Relaxed structures from a DFT study of interstitial F in Si2ON2 (Cmc21)

They can include metastable forms and reference structures, such as a clean host or a free molecule. Learned potentials proposed many of the starting structures, and made any amorphous part.

A periodic cell (FN32O16Si32, charge -1), relaxed in r2SCAN:
81
Lattice="8.8846 -5.5009 0 -8.8846 -5.5009 0 0 -5.5009 -9.712" pbc="T T T"
Si 2.821 -12.907 -9.691
Si 1.557 -10.145 -9.692
O -0.028 -15.463 -9.539
O -4.423 -12.585 -9.503
O 4.407 -12.601 -9.485
O -0.02 -9.803 -9.496
N -2.564 -14.487 -9.022
N 2.446 -14.42 -8.956
N -6.91 -11.668 -8.952
N -1.92 -11.698 -9.006
N 6.908 -11.72 -8.979
N -2.546 -8.965 -8.992
N 1.91 -11.656 -8.92
N 2.506 -8.91 -8.947
F -0.44 -13.404 -7.98
Si -1.353 -12.037 -7.364
Si -2.885 -9.165 -7.308
Si -6.052 -9.068 -7.289
Si 6.076 -9.085 -7.318
Si 2.937 -9.031 -7.278
Si -1.584 -6.378 -7.314
Si 1.571 -6.322 -7.289
Si 1.62 -11.752 -7.22
O -4.484 -9.401 -7.07
O 4.499 -9.341 -7.055
O 0.001 -6.688 -7.085
O 0.103 -11.672 -6.666
N -2 -10.417 -6.587
N 6.941 -10.368 -6.557
N -2.497 -7.627 -6.56
N -2.445 -13.109 -6.529
N 2.481 -13.065 -6.521
N -6.974 -10.308 -6.528
N 2.128 -10.281 -6.479
N 2.518 -7.533 -6.522
Si -1.552 -10.22 -4.951
Si 1.587 -10.141 -4.862
Si -2.866 -7.473 -4.891
Si -6.023 -7.414 -4.854
Si 6.033 -7.432 -4.891
Si -1.596 -4.701 -4.884
Si 1.551 -4.66 -4.857
Si 2.885 -7.398 -4.847
O 0.009 -9.803 -4.647
O -4.439 -7.136 -4.627
O 4.461 -7.088 -4.614
O -0.026 -4.369 -4.606
N -1.909 -11.713 -4.129
N 1.963 -11.656 -4.095
N -2.492 -8.981 -4.146
N 6.365 -8.96 -4.125
N -6.43 -8.913 -4.094
N 2.486 -8.891 -4.078
N -1.957 -6.214 -4.133
N 1.962 -6.155 -4.091
Si -2.872 -9.107 -2.478
Si -1.589 -6.344 -2.458
Si 7.311 -6.345 -2.458
Si -2.879 -3.588 -2.452
Si 2.856 -9.057 -2.416
Si -7.31 -6.316 -2.432
Si 1.563 -6.311 -2.424
Si 2.857 -3.572 -2.429
O 0.004 -12.156 -2.192
O -4.454 -9.41 -2.23
O 4.429 -9.383 -2.18
O -0.01 -6.64 -2.214
N -1.974 -10.35 -1.706
N 1.951 -10.314 -1.672
N -6.388 -7.561 -1.673
N -2.5 -7.597 -1.717
N 2.464 -7.554 -1.654
N 6.382 -7.584 -1.694
N -1.963 -4.835 -1.703
N 1.941 -4.809 -1.654
Si -2.848 -7.44 -0.032
Si -7.329 -4.676 -0.006
Si -1.592 -4.692 -0.018
Si 7.275 -4.711 -0.034
Si -2.905 -1.951 -0.02
Si 2.889 -1.906 -0.005

A periodic cell (FN32O16Si32, charge +1), relaxed in r2SCAN:
81
Lattice="8.8846 -5.5009 0 -8.8846 -5.5009 0 0 -5.5009 -9.712" pbc="T T T"
Si 2.868 -12.948 -9.711
Si 2.871 -7.453 -9.711
O 0.019 -15.349 -9.566
O -4.443 -12.613 -9.454
O 4.442 -12.602 -9.466
O 0.02 -9.843 -9.468
N 2.507 -14.462 -8.955
N -2.493 -14.425 -8.986
N -6.939 -11.711 -8.957
N -1.948 -11.667 -8.977
N 1.936 -11.713 -8.955
N 6.953 -11.667 -8.976
N 2.529 -8.972 -8.951
N -2.468 -8.907 -8.967
Si 5.938 -8.988 -7.351
Si -1.515 -6.428 -7.351
Si 1.563 -11.861 -7.284
Si -1.572 -11.803 -7.305
Si -6.005 -9.099 -7.285
Si -2.866 -9.07 -7.303
Si 2.871 -9.132 -7.277
Si 1.63 -6.356 -7.282
F 8.294 -9.546 -7.051
O -0.017 -12.16 -7.038
O 4.463 -9.501 -7.008
O -4.425 -9.392 -7.043
O 0.036 -6.656 -7.022
N -2.534 -13.042 -6.552
N 7.074 -10.241 -6.566
N 2.479 -13.104 -6.526
N -6.879 -10.365 -6.513
N 1.948 -10.358 -6.523
N -1.927 -10.293 -6.545
N 2.532 -7.614 -6.53
N -2.51 -7.532 -6.54
Si -1.557 -10.168 -4.868
Si -6.022 -7.447 -4.858
Si -2.883 -7.429 -4.857
Si 6.007 -7.405 -4.863
Si 1.578 -10.204 -4.85
Si 2.874 -7.459 -4.847
Si 1.622 -4.707 -4.848
Si -1.531 -4.658 -4.731
O 0.011 -9.849 -4.61
O -4.448 -7.094 -4.63
O 4.441 -7.109 -4.595
O 0.038 -4.364 -4.591
N -1.933 -11.683 -4.125
N 1.935 -11.717 -4.101
N -6.362 -8.959 -4.097
N 2.516 -8.97 -4.102
N -2.494 -8.931 -4.118
N 6.386 -8.922 -4.106
N -1.956 -6.181 -4.112
N 1.944 -6.222 -4.099
Si -2.879 -9.083 -2.446
Si 2.877 -9.109 -2.428
Si -7.306 -6.361 -2.427
Si 1.576 -6.364 -2.425
Si -1.571 -6.335 -2.425
Si 7.321 -6.325 -2.449
Si -2.873 -3.57 -2.42
Si 2.872 -3.609 -2.422
O -0.002 -12.162 -2.182
O -4.438 -9.421 -2.18
O 4.454 -9.417 -2.179
O -0.006 -6.676 -2.197
N 1.982 -10.364 -1.678
N -1.949 -10.319 -1.7
N -6.395 -7.606 -1.665
N -2.515 -7.565 -1.696
N 2.494 -7.605 -1.669
N 6.384 -7.557 -1.69
N 1.953 -4.855 -1.673
N -1.922 -4.808 -1.692
Si -2.873 -7.401 -0.028
Si -7.289 -4.698 -0.016
Si -1.55 -4.656 -0.015
Si 1.587 -4.7 -0.001
Si 7.33 -4.659 -0.044
Si -2.876 -1.911 -0.023

A periodic cell (FN32O16Si32, atomic moments summing to 0.8 μB), relaxed in r2SCAN:
81
Lattice="8.8846 -5.5009 0 -8.8846 -5.5009 0 0 -5.5009 -9.712" pbc="T T T"
O 0.017 -15.331 -9.696
Si -1.555 -10.188 -9.706
Si 1.589 -10.194 -9.71
Si -2.843 -7.425 -9.711
O -4.457 -12.586 -9.472
O 4.464 -12.616 -9.469
O 0.017 -9.872 -9.452
N -2.531 -14.452 -8.991
N 2.503 -14.455 -8.962
N -6.966 -11.695 -8.962
N -1.949 -11.697 -8.957
N 1.968 -11.701 -8.958
N 6.974 -11.68 -8.954
N -2.468 -8.934 -8.955
N 2.51 -8.946 -8.961
Si -1.56 -11.833 -7.285
Si 1.593 -11.839 -7.287
F 8.353 -9.329 -7.262
Si -6.012 -9.099 -7.29
Si -2.864 -9.096 -7.29
Si 2.895 -9.09 -7.29
Si 6.051 -9.055 -7.307
Si -1.554 -6.373 -7.292
Si 1.589 -6.336 -7.282
O -4.434 -9.405 -7.058
O 4.474 -9.387 -7.051
O 0.016 -12.092 -7.032
O 0.01 -6.634 -6.994
N -2.497 -13.063 -6.528
N 2.497 -13.094 -6.535
N -6.875 -10.36 -6.511
N 6.793 -10.412 -6.455
N -1.946 -10.328 -6.528
N 1.991 -10.337 -6.53
N -2.486 -7.587 -6.525
N 2.503 -7.587 -6.532
Si -1.56 -10.183 -4.861
Si 1.591 -10.188 -4.865
Si -6.021 -7.446 -4.864
Si 2.881 -7.44 -4.86
Si 6.025 -7.428 -4.856
Si 1.586 -4.702 -4.86
Si -2.869 -7.445 -4.85
Si -1.571 -4.694 -4.794
O 0.016 -9.854 -4.63
O -4.444 -7.127 -4.621
O 4.452 -7.114 -4.604
O 0.005 -4.404 -4.615
N -1.931 -11.693 -4.107
N 1.947 -11.703 -4.114
N 2.518 -8.952 -4.106
N -6.405 -8.947 -4.1
N -2.49 -8.95 -4.1
N 6.409 -8.932 -4.085
N -1.958 -6.205 -4.078
N 1.954 -6.208 -4.096
Si -2.886 -9.096 -2.432
Si 2.902 -9.095 -2.438
Si -1.568 -6.356 -2.41
Si 1.58 -6.357 -2.425
Si -7.297 -6.34 -2.44
Si 7.318 -6.329 -2.434
Si -2.84 -3.584 -2.412
Si 2.852 -3.596 -2.431
O 0.009 -12.126 -2.189
O -4.459 -9.411 -2.2
O 4.474 -9.402 -2.181
O 0.006 -6.689 -2.186
N 2.022 -10.357 -1.688
N -1.992 -10.346 -1.679
N -6.405 -7.595 -1.672
N -2.512 -7.584 -1.675
N 2.513 -7.592 -1.673
N 6.422 -7.581 -1.665
N -1.921 -4.835 -1.668
N 1.941 -4.843 -1.673
Si -2.887 -7.428 -0.005
Si 2.888 -7.444 -0.001
Si -7.296 -4.684 -0.035
Si 7.322 -4.662 -0.022
Si 2.857 -1.931 -0.004

A periodic cell (FN32O16Si32, atomic moments summing to 0.8 μB), relaxed in r2SCAN:
81
Lattice="8.8846 -5.5009 0 -8.8846 -5.5009 0 0 -5.5009 -9.712" pbc="T T T"
Si 2.85 -12.927 -9.688
Si 1.554 -10.181 -9.699
Si 2.859 -7.446 -9.708
Si -7.308 -10.193 -9.622
O -0.002 -15.389 -9.549
O -4.447 -12.633 -9.48
O 4.425 -12.614 -9.464
O -0.02 -9.857 -9.455
N -2.475 -14.45 -8.952
N -1.957 -11.705 -8.969
N 6.934 -11.711 -8.95
N -2.531 -8.955 -8.966
N 2.465 -14.429 -8.918
N -6.928 -11.703 -8.919
N 1.93 -11.689 -8.943
N 2.484 -8.946 -8.943
Si -1.598 -11.839 -7.295
Si 1.563 -11.813 -7.263
Si -2.921 -9.096 -7.296
Si 2.891 -9.101 -7.273
Si 6.04 -9.101 -7.281
Si -1.577 -6.367 -7.277
Si -6.06 -9.078 -7.245
Si 1.573 -6.363 -7.249
O 4.468 -9.411 -7.058
O -0.018 -12.102 -7.041
O -4.492 -9.389 -7.032
O -0.002 -6.699 -7.037
N -2.471 -13.103 -6.524
N 2.442 -13.081 -6.503
N -2.076 -10.372 -6.545
N 6.954 -10.35 -6.527
N -6.967 -10.34 -6.508
N 2.019 -10.348 -6.502
N -2.522 -7.596 -6.528
N 2.523 -7.586 -6.511
O -0.042 -9.73 -5.018
Si -1.595 -10.168 -4.91
Si -2.905 -7.445 -4.853
Si 6.057 -7.428 -4.853
Si -1.58 -4.704 -4.851
Si 1.521 -10.144 -4.843
Si -6.061 -7.415 -4.838
Si 2.91 -7.429 -4.845
Si 1.565 -4.691 -4.832
O -4.479 -7.106 -4.604
O 4.483 -7.092 -4.597
O -0.01 -4.401 -4.577
N -1.871 -11.689 -4.106
N 1.87 -11.681 -4.096
N -2.519 -8.959 -4.101
N -6.422 -8.93 -4.087
N 2.529 -8.942 -4.102
N 6.399 -8.947 -4.1
N -1.974 -6.207 -4.099
N 1.974 -6.195 -4.083
F 0.498 -9.938 -2.776
Si -2.894 -9.104 -2.43
Si 2.907 -9.058 -2.44
Si -1.583 -6.355 -2.431
Si -7.406 -6.324 -2.432
Si 1.564 -6.34 -2.421
Si 7.306 -6.344 -2.413
Si -2.854 -3.596 -2.43
Si 2.838 -3.57 -2.416
O -4.474 -9.384 -2.181
O 4.456 -9.421 -2.177
O -0.007 -6.663 -2.195
O -0.039 -1.258 -2.051
N -2.022 -10.364 -1.656
N -6.426 -7.557 -1.667
N -2.498 -7.599 -1.675
N 6.36 -7.586 -1.681
N -1.947 -4.843 -1.675
N 1.933 -4.831 -1.66
N 2.122 -10.395 -1.569
N 2.471 -7.598 -1.65
Si -2.871 -7.45 -0.006
Si -1.589 -4.691 0
Si 7.291 -4.705 -0.009
Si -2.886 -1.938 -0.006

A periodic cell (FN32O16Si32, atomic moments summing to 0.8 μB), relaxed in r2SCAN:
81
Lattice="8.8846 -5.5009 0 -8.8846 -5.5009 0 0 -5.5009 -9.712" pbc="T T T"
Si -2.885 -12.913 -9.71
O 4.435 -12.571 -9.673
O 0.016 -15.297 -9.482
O -4.456 -12.589 -9.457
O -0.011 -9.844 -9.47
N -2.497 -14.425 -8.962
N 2.521 -14.426 -8.968
N -6.961 -11.675 -8.967
N -1.964 -11.662 -8.96
N 1.95 -11.68 -8.971
N 6.993 -11.684 -9.009
N -2.516 -8.906 -8.957
N 2.484 -8.925 -8.967
F 5.096 -11.959 -7.268
Si -1.565 -11.825 -7.296
Si 1.583 -11.825 -7.299
Si -6.031 -9.07 -7.292
Si -2.88 -9.112 -7.3
Si 2.854 -9.058 -7.293
Si 6.006 -9.053 -7.287
Si -1.645 -6.277 -7.312
Si 1.524 -6.318 -7.296
O 0.005 -12.135 -7.064
O -0.056 -6.607 -7.059
O -4.449 -9.373 -7.022
O 4.43 -9.305 -7.027
N 2.461 -13.081 -6.524
N -2.489 -13.048 -6.534
N -6.952 -10.315 -6.54
N -1.945 -10.317 -6.528
N 1.955 -10.319 -6.543
N 6.962 -10.27 -6.532
N 2.441 -7.561 -6.536
N -2.349 -7.659 -6.448
Si -1.564 -10.172 -4.852
Si 1.588 -10.175 -4.872
Si -6.021 -7.428 -4.867
Si 2.854 -7.413 -4.874
Si 6.007 -7.409 -4.867
Si 1.568 -4.666 -4.864
Si -1.57 -4.649 -4.86
Si -2.865 -7.425 -4.791
O 0.01 -9.849 -4.63
O -4.439 -7.125 -4.622
O 4.43 -7.082 -4.64
O 0 -4.34 -4.593
N -1.948 -11.676 -4.105
N 1.959 -11.678 -4.109
N -6.385 -8.934 -4.104
N -2.48 -8.936 -4.079
N 2.501 -8.929 -4.122
N 6.381 -8.918 -4.112
N -1.959 -6.158 -4.092
N 1.932 -6.177 -4.111
Si -2.869 -9.084 -2.411
Si 2.859 -9.069 -2.448
Si -7.294 -6.325 -2.437
Si -1.593 -6.311 -2.418
Si 1.549 -6.321 -2.443
Si 7.332 -6.323 -2.437
Si -2.872 -3.559 -2.44
Si 2.869 -3.581 -2.432
O 0.019 -12.145 -2.206
O -4.442 -9.416 -2.186
O 4.437 -9.364 -2.196
O -0.024 -6.634 -2.188
N -1.925 -10.312 -1.68
N 1.961 -10.321 -1.682
N -6.376 -7.568 -1.68
N -2.517 -7.559 -1.673
N 2.436 -7.581 -1.694
N 6.431 -7.572 -1.689
N -1.968 -4.806 -1.67
N 1.934 -4.816 -1.681
Si 2.861 -7.416 -0.039
Si -7.303 -4.658 -0.012
Si -1.587 -4.652 -0.003
Si 1.565 -4.669 -0.008
Si 7.333 -4.654 -0.01
Si -2.868 -1.891 -0.03
Si 2.857 -1.913 -0.002

A periodic cell (FN32O16Si32, charge -1), relaxed in r2SCAN:
81
Lattice="8.8846 -5.5009 0 -8.8846 -5.5009 0 0 -5.5009 -9.712" pbc="T T T"
Si -7.316 -10.159 -9.696
Si 2.839 -7.424 -9.696
O -0.01 -15.341 -9.498
O -4.461 -12.643 -9.48
O 4.453 -12.574 -9.506
O -0.044 -9.953 -9.548
N -2.53 -14.497 -8.984
N -1.96 -11.746 -8.977
N 1.955 -11.683 -8.955
N 6.982 -11.746 -9.008
N -2.622 -9.029 -9.033
N 2.439 -8.931 -8.958
N 2.507 -14.419 -8.945
N -6.935 -11.662 -8.927
F -0.55 -8.066 -7.877
Si -1.375 -6.578 -7.361
Si -1.579 -11.898 -7.307
Si 1.572 -11.835 -7.286
Si 6.005 -9.19 -7.303
Si -2.823 -9.106 -7.317
Si 2.832 -9.078 -7.29
Si -5.948 -9.048 -7.273
Si 1.63 -6.255 -7.235
O 0.005 -12.206 -7.063
O 4.403 -9.412 -7.076
O -4.399 -9.4 -7.042
O 0.099 -6.185 -6.791
N -2.495 -13.149 -6.558
N -1.944 -10.383 -6.56
N 6.879 -10.449 -6.579
N 2.533 -13.043 -6.522
N -6.778 -10.289 -6.476
N 1.912 -10.32 -6.527
N -2.519 -7.608 -6.525
N 2.482 -7.57 -6.524
Si -1.599 -10.213 -4.884
Si 1.543 -10.173 -4.858
Si -2.883 -7.456 -4.879
Si 6.02 -7.489 -4.889
Si 2.866 -7.429 -4.857
Si -1.573 -4.745 -4.943
Si 1.577 -4.66 -4.857
Si -6.016 -7.416 -4.84
O -0.005 -4.352 -4.651
O -0.03 -9.867 -4.609
O -4.447 -7.112 -4.553
O 4.448 -7.146 -4.627
N -1.95 -11.732 -4.133
N 1.935 -11.675 -4.096
N -2.531 -8.982 -4.119
N 6.387 -9 -4.143
N -6.417 -8.911 -4.076
N 2.463 -8.931 -4.099
N -1.929 -6.237 -4.124
N 1.962 -6.175 -4.096
Si -1.579 -6.372 -2.456
Si 7.293 -6.365 -2.454
Si -2.876 -3.628 -2.474
Si -2.884 -9.118 -2.445
Si 2.855 -9.086 -2.432
Si -7.327 -6.326 -2.424
Si 1.569 -6.333 -2.433
Si 2.851 -3.574 -2.415
O -0.012 -12.163 -2.196
O -4.463 -9.411 -2.18
O 4.427 -9.425 -2.225
O 0 -6.679 -2.199
N -1.966 -10.363 -1.694
N 1.938 -10.323 -1.662
N -6.411 -7.566 -1.658
N -2.499 -7.615 -1.688
N 2.493 -7.575 -1.675
N 6.379 -7.62 -1.715
N -1.98 -4.875 -1.708
N 1.937 -4.827 -1.673
Si -2.887 -7.483 -0.013
Si 2.881 -7.416 -0.006
Si -1.625 -4.731 -0.034
Si 1.539 -4.685 -0.005
Si 7.302 -4.728 -0.011
Si -2.864 -1.968 -0.033

A periodic cell (FN32O16Si32, charge -1), relaxed in r2SCAN:
81
Lattice="8.8846 -5.5009 0 -8.8846 -5.5009 0 0 -5.5009 -9.712" pbc="T T T"
Si 2.846 -12.891 -9.686
Si -7.244 -10.191 -9.693
Si 1.546 -10.144 -9.678
Si 2.861 -7.475 -9.674
O 0.064 -15.425 -9.495
O -4.427 -12.709 -9.499
O 4.427 -12.564 -9.477
O -0.049 -9.86 -9.511
N -2.273 -14.358 -9.004
N -2.002 -11.651 -8.98
N 6.942 -11.66 -8.984
N -2.531 -8.908 -8.981
N 2.503 -14.412 -8.94
N -6.856 -11.67 -8.929
N 1.907 -11.67 -8.932
N 2.369 -8.897 -8.88
O 4.507 -9.584 -7.789
Si 6.012 -9.111 -7.404
Si -1.643 -11.842 -7.31
Si 1.524 -11.809 -7.264
Si -6.042 -9.061 -7.266
Si -2.891 -9.061 -7.307
Si -1.558 -6.316 -7.311
Si 1.612 -6.347 -7.275
Si 3.027 -9.133 -7.197
O 0.017 -6.639 -7.072
O -0.062 -12.143 -7.046
O -4.462 -9.348 -7.025
N -2.61 -13.088 -6.574
N -2.005 -10.328 -6.557
N 6.92 -10.313 -6.554
N -2.482 -7.561 -6.554
N 2.435 -13.068 -6.509
N -6.937 -10.321 -6.522
N 1.951 -10.331 -6.502
N 2.553 -7.562 -6.527
F 4.084 -9.195 -5.626
Si -1.611 -10.192 -4.892
Si -2.876 -7.416 -4.886
Si 5.951 -7.436 -4.878
Si -1.585 -4.655 -4.885
Si 1.576 -4.68 -4.85
Si 1.551 -10.162 -4.839
Si 2.896 -7.462 -4.843
Si -6.036 -7.413 -4.848
O -0.042 -9.898 -4.664
O -4.451 -7.105 -4.648
O -0.007 -4.356 -4.637
O 4.43 -7.011 -4.477
N -1.961 -11.7 -4.14
N 1.957 -11.666 -4.074
N -6.406 -8.922 -4.087
N -2.512 -8.932 -4.135
N 6.413 -8.911 -4.108
N -1.959 -6.169 -4.133
N 1.953 -6.173 -4.095
N 2.288 -8.858 -4.005
Si -2.872 -9.074 -2.459
Si -1.591 -6.304 -2.461
Si 7.31 -6.33 -2.469
Si -2.895 -3.552 -2.457
Si 2.814 -9.047 -2.41
Si -7.3 -6.33 -2.406
Si 1.566 -6.314 -2.428
Si 2.861 -3.58 -2.414
O 4.408 -9.347 -2.253
O -0.001 -12.145 -2.201
O -4.441 -9.402 -2.197
O -0.02 -6.608 -2.202
N -1.925 -10.309 -1.716
N -2.503 -7.557 -1.723
N 6.376 -7.551 -1.689
N -2 -4.808 -1.695
N 1.986 -10.338 -1.644
N -6.399 -7.581 -1.648
N 2.458 -7.552 -1.631
N 1.944 -4.814 -1.648
Si -2.843 -7.432 -0.042
Si -1.618 -4.657 -0.025
Si 7.376 -4.668 -0.049
Si -2.888 -1.888 -0.019

A periodic cell (FN64O32Si64, charge -1), relaxed in r2SCAN:
161
Lattice="-8.8846 0 9.712 8.8846 0 9.712 -8.8846 11.0019 0" pbc="T T T"
N -6.39 7.574 0.76
Si -2.866 1.907 2.418
Si -6.014 7.422 2.433
Si -7.299 10.174 2.431
O -4.453 7.093 2.666
O -8.87 9.842 2.656
N -1.952 0.652 3.177
N 1.946 0.678 3.193
N -2.5 3.397 3.192
N -6.951 6.184 3.189
N -6.383 8.931 3.192
Si -1.579 0.817 4.848
Si -2.86 3.572 4.841
Si -1.547 6.281 4.779
Si 1.57 0.828 4.861
Si -6.002 3.583 4.868
Si -7.308 6.326 4.865
Si -11.735 9.063 4.853
Si -6.002 9.075 4.862
O -0.004 1.139 5.103
O -4.434 3.9 5.125
O -8.881 6.642 5.12
O -4.425 9.381 5.097
N -6.391 2.077 5.622
N -2.504 2.051 5.611
N 2.486 2.072 5.621
N -6.93 4.822 5.625
N -1.912 4.792 5.604
N -2.485 7.523 5.585
N -6.387 7.569 5.62
N -10.816 10.305 5.61
N -6.926 10.322 5.617
Si -6.015 1.927 7.297
Si -2.867 1.914 7.281
Si 2.864 1.924 7.29
Si -7.31 4.676 7.298
Si -1.564 4.657 7.272
Si 1.578 4.678 7.29
Si -11.747 7.41 7.286
Si -6.007 7.416 7.293
Si -2.854 7.394 7.255
Si -1.569 10.15 7.265
Si -10.453 10.164 7.283
Si -7.306 10.171 7.288
O -4.442 1.6 7.538
O 4.433 1.584 7.517
O -8.882 4.344 7.523
O 0.009 4.34 7.545
O -4.433 7.087 7.52
O -8.878 9.843 7.529
N -6.933 0.679 8.041
N -1.941 0.671 8.04
N 1.94 0.681 8.045
N -2.498 3.422 8.04
N 2.503 3.434 8.046
N -10.825 6.169 8.033
N -1.936 6.162 8.034
N 1.951 6.186 8.048
N -11.375 8.921 8.037
N -6.38 8.93 8.043
N -2.488 8.905 8.02
N -6.392 3.434 8.059
N -6.933 6.181 8.062
Si -7.325 0.823 9.711
Si -1.571 0.813 9.714
Si 1.577 0.833 9.719
Si 7.278 0.805 9.695
Si -11.744 3.564 9.709
Si -6.042 3.582 9.74
Si -2.882 3.564 9.71
Si 2.885 3.583 9.716
Si -10.461 6.302 9.72
Si -7.318 6.336 9.738
Si -1.564 6.305 9.702
Si 1.582 6.325 9.72
Si -14.89 9.083 9.72
Si -11.748 9.053 9.716
Si -6.007 9.079 9.714
Si -2.858 9.055 9.694
O -8.908 1.065 9.888
O 4.451 3.925 9.943
O -8.888 6.678 9.947
O -4.43 9.386 9.943
O 0.002 1.149 9.963
O -4.456 3.892 9.969
O 0.006 6.629 9.961
O -13.317 9.403 9.955
N 6.28 2.004 10.421
N -10.806 4.8 10.442
N -6.41 2.066 10.475
N -2.508 2.051 10.464
N 2.505 2.074 10.474
N -6.962 4.828 10.511
N -1.945 4.799 10.465
N 1.956 4.819 10.477
N -11.399 7.543 10.456
N -6.373 7.576 10.48
N -2.468 7.556 10.456
N -15.805 10.326 10.475
N -10.814 10.298 10.459
N -6.928 10.326 10.47
N -1.948 10.293 10.459
F -9.366 3.053 11.471
Si -6.029 1.927 12.146
Si -2.877 1.9 12.137
Si 2.881 1.925 12.149
Si -10.238 4.438 12.079
Si -1.564 4.65 12.136
Si 1.58 4.669 12.147
Si -11.741 7.336 12.139
Si -2.81 7.42 12.132
Si -5.949 7.46 12.147
Si -10.455 10.136 12.135
Si -7.303 10.181 12.145
Si -1.559 10.165 12.127
Si -7.262 4.737 12.212
O -4.452 1.59 12.378
O 4.442 1.581 12.409
O 0.009 4.321 12.378
O -4.38 7.142 12.359
O -8.873 9.843 12.385
O -8.777 4.799 12.763
N -1.952 0.652 12.885
N 1.935 0.694 12.898
N -6.38 3.432 12.908
N -2.496 3.412 12.891
N 2.512 3.436 12.906
N -10.862 6.08 12.855
N -6.76 6.213 12.949
N -1.914 6.163 12.893
N -11.368 8.883 12.877
N -2.452 8.917 12.9
N -6.352 8.963 12.899
Si -11.738 9.031 14.548
Si -1.577 0.8 14.558
Si 1.572 0.835 14.572
Si -6.015 3.581 14.581
Si -2.866 3.557 14.566
Si -7.298 6.347 14.57
Si -1.565 6.309 14.572
Si -5.998 9.089 14.578
O -0.006 1.142 14.808
O -4.436 3.888 14.82
O -8.871 6.689 14.799
O -4.42 9.402 14.812
N -2.506 2.041 15.311
N -6.924 4.833 15.338
N -1.937 4.797 15.318
N -2.496 7.549 15.321
N -6.382 7.592 15.343
N -10.818 10.287 15.302
N -6.925 10.332 15.326
Si -2.878 1.902 16.987
Si -1.575 4.657 16.998
Si -6.01 7.43 17.005
Si -7.305 10.175 16.997
O -4.438 7.097 17.246
O -8.877 9.841 17.226
N -1.964 0.65 17.728
N -2.502 3.41 17.736
N -6.379 8.939 17.761

A periodic cell (FN64O32Si64, charge +1), relaxed in r2SCAN:
161
Lattice="-8.8846 0 9.712 8.8846 0 9.712 -8.8846 11.0019 0" pbc="T T T"
N -6.378 7.562 0.751
Si -2.954 2.022 2.362
Si -6.003 7.41 2.422
Si -7.264 10.17 2.429
F -0.611 1.454 2.668
O -4.432 7.085 2.664
O -8.858 9.857 2.689
N 1.988 0.666 3.195
N -1.824 0.756 3.153
N -2.523 3.453 3.169
N -6.928 6.173 3.182
N -6.373 8.918 3.184
Si -1.561 6.339 4.845
Si 1.621 0.815 4.865
Si -6.021 3.57 4.857
Si -2.88 3.604 4.857
Si -7.305 6.323 4.853
Si -11.768 9.073 4.866
Si -6.001 9.064 4.859
Si -1.532 0.847 4.99
O 0.031 1.142 5.124
O -4.447 3.898 5.107
O -8.876 6.664 5.095
O -4.435 9.404 5.102
N -6.38 2.057 5.605
N -2.504 2.083 5.612
N 2.517 2.066 5.615
N -6.947 4.809 5.605
N -1.937 4.824 5.599
N -6.374 7.557 5.61
N -2.491 7.572 5.599
N -10.839 10.325 5.607
N -6.932 10.305 5.612
Si -6.013 1.916 7.279
Si -2.876 1.936 7.304
Si 2.873 1.919 7.29
Si -7.31 4.667 7.281
Si -1.567 4.68 7.279
Si 1.573 4.665 7.283
Si -11.756 7.423 7.282
Si -6.007 7.415 7.284
Si -2.865 7.426 7.271
Si -10.459 10.17 7.3
Si -7.307 10.163 7.285
Si -1.57 10.176 7.266
O -4.438 1.596 7.525
O 4.445 1.6 7.533
O -8.883 4.345 7.524
O -0.001 4.341 7.524
O -4.433 7.096 7.528
O -8.887 9.847 7.512
N -6.92 0.667 8.03
N -1.929 0.694 8.029
N 1.949 0.672 8.036
N -6.386 3.424 8.035
N -2.504 3.447 8.035
N 2.497 3.426 8.044
N -10.818 6.188 8.028
N -6.933 6.174 8.036
N -1.933 6.192 8.03
N 1.948 6.173 8.037
N -11.393 8.938 8.033
N -6.385 8.924 8.04
N -2.502 8.939 8.025
Si -7.3 0.825 9.695
Si -1.56 0.839 9.712
Si 1.581 0.819 9.71
Si 7.322 0.842 9.671
Si -11.755 3.603 9.679
Si -6.016 3.575 9.708
Si -2.87 3.594 9.712
Si 2.871 3.572 9.714
Si -10.447 6.342 9.7
Si -7.307 6.324 9.708
Si -1.562 6.34 9.702
Si 1.579 6.323 9.709
Si -14.898 9.072 9.707
Si -11.759 9.086 9.711
Si -6.014 9.074 9.712
Si -2.878 9.083 9.688
O -8.878 1.162 9.875
O 0.012 1.159 9.954
O -4.444 3.906 9.955
O 4.446 3.902 9.962
O -8.877 6.658 9.953
O 0.008 6.66 9.957
O -13.33 9.41 9.956
O -4.44 9.414 9.958
N 6.373 2.075 10.44
N -6.385 2.062 10.466
N -2.488 2.083 10.457
N 2.52 2.054 10.47
N -10.823 4.825 10.451
N -6.945 4.812 10.463
N -1.944 4.838 10.463
N 1.943 4.81 10.465
N -11.379 7.576 10.457
N -6.374 7.561 10.464
N -2.482 7.591 10.466
N -15.83 10.316 10.464
N -10.826 10.329 10.454
N -6.942 10.312 10.467
N -1.932 10.332 10.45
Si -5.999 1.923 12.136
Si -2.856 1.935 12.131
Si 2.852 1.901 12.147
Si -10.447 4.695 12.123
Si -7.31 4.665 12.137
Si -1.562 4.685 12.133
Si 1.58 4.668 12.138
Si -11.751 7.431 12.13
Si -6.019 7.418 12.139
Si -2.879 7.423 12.128
Si -1.522 10.069 12.074
Si -10.459 10.18 12.131
Si -7.321 10.162 12.138
O 4.446 1.527 12.415
O -4.427 1.613 12.377
O -8.888 4.344 12.384
O 0.007 4.35 12.385
O -4.441 7.106 12.388
O -8.891 9.84 12.378
N -1.931 0.693 12.882
N 1.935 0.669 12.897
N -6.39 3.424 12.896
N -2.494 3.449 12.883
N 2.515 3.421 12.888
N -10.817 6.192 12.883
N -6.936 6.173 12.891
N -1.929 6.207 12.883
N -11.391 8.941 12.882
N -6.39 8.926 12.892
N -2.518 8.967 12.89
Si -1.57 0.835 14.556
Si 1.567 0.818 14.572
Si -6.008 3.579 14.567
Si -2.866 3.588 14.555
Si -7.305 6.32 14.565
Si -1.561 6.337 14.559
Si -11.75 9.083 14.557
Si -6.025 9.072 14.565
O 0 1.159 14.815
O -4.438 3.914 14.802
O -8.876 6.653 14.809
O -4.447 9.41 14.803
N -2.501 2.076 15.307
N -6.941 4.811 15.323
N -1.937 4.831 15.308
N -6.377 7.56 15.318
N -2.492 7.577 15.318
N -10.823 10.325 15.308
N -6.949 10.309 15.321
Si -2.876 1.93 16.976
Si -1.564 4.68 16.979
Si -6.013 7.414 16.993
Si -7.31 10.163 16.995
O -4.439 7.091 17.233
O -8.886 9.852 17.24
N -1.957 0.683 17.73
N -2.499 3.442 17.73
N -6.387 8.921 17.749
